La2GaAlSi4 (Amm2)

La2GaAlSi4 was derived from La2GaAl5 (Amm2) by replacing 80% of the Al by Si in an ordered pattern.

Method
We optimised the atoms and lattice with plane-wave r2SCAN in our DFT code, keeping the symmetry. For comparison we relaxed it with the hybrid HSE06 (our DFT code), PBEsol (our DFT code) and the machine-learned potential PET-MAD-S 1.6.

Computing times, on virtual CPUs of a shared AMD EPYC server
Method | k-points | One run
r2SCAN (our DFT code) | 8×7×7 | 93 s on 1 CPU
r2SCAN (VASP) | 8×7×7 | not given
PBEsol (our DFT code) | 8×7×7 | 70 s on 1 CPU
r2SCAN (our DFT code, second run) | 8×7×7 | 76 s on 1 CPU
HSE12s (our DFT code) | 7×6×6 | 94 s on 4 CPUs
HSE06 (our DFT code) | 7×6×6 | 96 s on 4 CPUs
PET-MAD-S 1.6 | n/a | under 1 s on 1 CPU
One run is the wall time to compute the 8-atom cell from scratch, at fixed geometry with those k-points, plus any analysis of its bands, orbitals and charges, which differs between methods.

HSE06 tends to make a metal's bands too wide and its moments too large, so a GGA is often nearer to measurement. The density of states is a broadened average over interpolated bands, and can be 20% or more from the value at the Fermi level itself.

Structure
The crystal is orthorhombic (Amm2). Its primitive cell in JSON:
{"lattice_angstrom": [[4.4842, 0.0, 0.0], [0.0, 3.2619, 5.5874], [0.0, -3.2619, 5.5874]], "species": ["Al", "Si", "Si", "Si", "Si", "Ga", "La", "La"], "fractional": [[0.5, 0.1981, 0.1981], [0.0, 0.4601, 0.0693], [0.0, 0.0693, 0.4601], [0.5, 0.5936, 0.2035], [0.5, 0.2035, 0.5936], [0.0, 0.4718, 0.4718], [0.0, 0.9916, 0.9916], [0.5, 0.6716, 0.6716]]}

Properties
Method | Formation energy (eV/atom) | Volume per atom (Å³) | Bulk modulus (GPa) | Density of states within 0.4 eV of E_F (states/eV per atom)
r2SCAN | −0.456 | 20.43 | n/a | 0.43
HSE06 | −0.469 | 20.34 | n/a | 0.36
PBEsol | −0.513 | 19.67 | n/a | 0.47
PET-MAD-S 1.6 | −0.482 | 20.13 | 64 | n/a

It has no band gap in r2SCAN. It has none in HSE12s or HSE06 either.

Stability
At 0 K, PBEsol finds no imaginary vibration at the zone centre.